Crystal record: MoSbCl (P-6m2)

MoSbCl was derived from WAsCl (P-6m2; itself made from MoSe2 by substitution) by replacing W by Mo, then replacing As by Sb.

VASP relaxed the cell in rev-vdW-DF2, with PBE PAW potentials (Cl, Mo_sv, Sb), a 450 eV cutoff, Gaussian smearing of 0.1 eV. That geometry also served for r2SCAN+rVV10 (VASP).

Computing times, on virtual CPUs of a shared server
Method | k-points | One run
rev-vdW-DF2 (VASP) | 15×15×3 | 4.7 min on 4 CPUs
r2SCAN+rVV10 (VASP) | 15×15×3 | 20 min on 2 CPUs
One run is the wall time to compute the 6-atom cell from scratch, at fixed geometry with those k-points, plus any analysis of its bands, orbitals and charges, which differs between methods.

A machine-learned potential finds that this structure, once disturbed, distorts and gains at least 217 meV per atom. The density of states is a broadened average over interpolated bands, and can be 20% or more from the value at the Fermi level itself. The spins were started parallel, and another order may lie lower.

data_MoSbCl
_symmetry_space_group_name_H-M 'P-6m2'
_symmetry_Int_Tables_number 187
_cell_length_a 3.188
_cell_length_b 3.188
_cell_length_c 14.388
_cell_angle_alpha 90
_cell_angle_beta 90
_cell_angle_gamma 120
loop_
_atom_site_label
_atom_site_fract_x
_atom_site_fract_y
_atom_site_fract_z
Cl1 0.6667 0.3333 0.3786
Sb1 0 0 0.1474
Mo1 0 0 0.5
Mo2 0.6667 0.3333 0

Property | Method and value
Formation energy (eV/atom) | rev-vdW-DF2 gives −0.091
Spin moment per atom (μB) | rev-vdW-DF2 gives 0.08, r2SCAN+rVV10 gives 0.10
Volume per atom (Å³) | rev-vdW-DF2 gives 21.11
Density of states at E_F (states/eV per atom) | rev-vdW-DF2 gives 0.92, r2SCAN+rVV10 gives 0.76

It has no band gap in rev-vdW-DF2, and the states at the Fermi level are mainly Mo d. With 20×20×4 k-points in place of 15×15×3, rev-vdW-DF2 gives a spin moment per atom of 0.00 μB.